Relaxed structures: Ta

The crystal structure of Ta was changed from P42/mnm to fcc, bcc or hcp. The composition was held, and the atoms and the lattice relaxed within each structure's symmetry.

Ta (P42/mnm), relaxed in PBEsol (Quantum ESPRESSO):
{"group": "P4_2/mnm", "cell": {"a": 10.118, "c": 5.28}, "sites": [["Ta", "2b", 0, 0, 0.5], ["Ta", "4f", 0.1051, 0.1051, 0], ["Ta", "8i", 0.035, 0.3713, 0], ["Ta", "8i", 0.0673, 0.2609, 0.5], ["Ta", "8j", 0.1814, 0.8186, 0.2493]]}
